CoGa3 (P4/mmm)

This crystal was modelled from CoAl3 (P4/mmm; itself made from CuAl3 by substitution) by replacing Al by Ga.

The geometry is from PBEsol (VASP, 450 eV cutoff) under symmetry constraints. Single-point runs followed with rSCAN (VASP). Values from the machine-learned potential PET-OMat-S follow a separate relaxation.

Computing times, on virtual CPUs of a shared Intel Xeon server
Method | k-points | One run
PBEsol (VASP) | 14×14×5 | 50 s on 1 CPU
rSCAN (VASP) | 14×14×5 | 4.4 min on 1 CPU
PET-OMat-S | n/a | under 1 s on 1 CPU
One run is the wall time to compute the 4-atom cell from scratch, at fixed geometry with those k-points, plus any analysis of its bands, orbitals and charges, which differs between methods.

A machine-learned potential finds that this structure, once disturbed, distorts and gains at least 40 meV per atom. The properties listed below are for a state with no moment on Co. The Fermi velocity is from interpolated bands, which at times puts it 10 to 20% too low. The density of states is a broadened average over interpolated bands, and can be 20% or more from the value at the Fermi level itself.

The crystal is tetragonal (P4/mmm). Its primitive cell in POSCAR format:
CoGa3
1.0
2.7213 0 0
0 2.7213 0
0 0 7.7994
Ga Co
3 1
Direct
0 0 0.5
0.5 0.5 0.1986
0.5 0.5 0.8014
0 0 0

Property | Method and value
Formation energy (eV/atom) | PBEsol gives −0.114, PET-OMat-S gives −0.086
Volume per atom (Å³) | PBEsol gives 14.44, PET-OMat-S gives 15.42
Density of states at E_F (states/eV per atom) | PBEsol gives 0.50, rSCAN gives 0.43
Highest phonon at Γ (cm⁻¹) | PBEsol gives 230, PET-OMat-S gives 213
Mean Fermi velocity (10⁵ m/s) | PBEsol gives 6.0, rSCAN gives 6.9

It has no band gap in PBEsol.

A sample of this composition has been made, with a cell that fits P42/mnm (Verchenko et al., 2012).

At 0 K, PBEsol finds it unstable, with imaginary vibration at the zone centre (down to 64i cm⁻¹).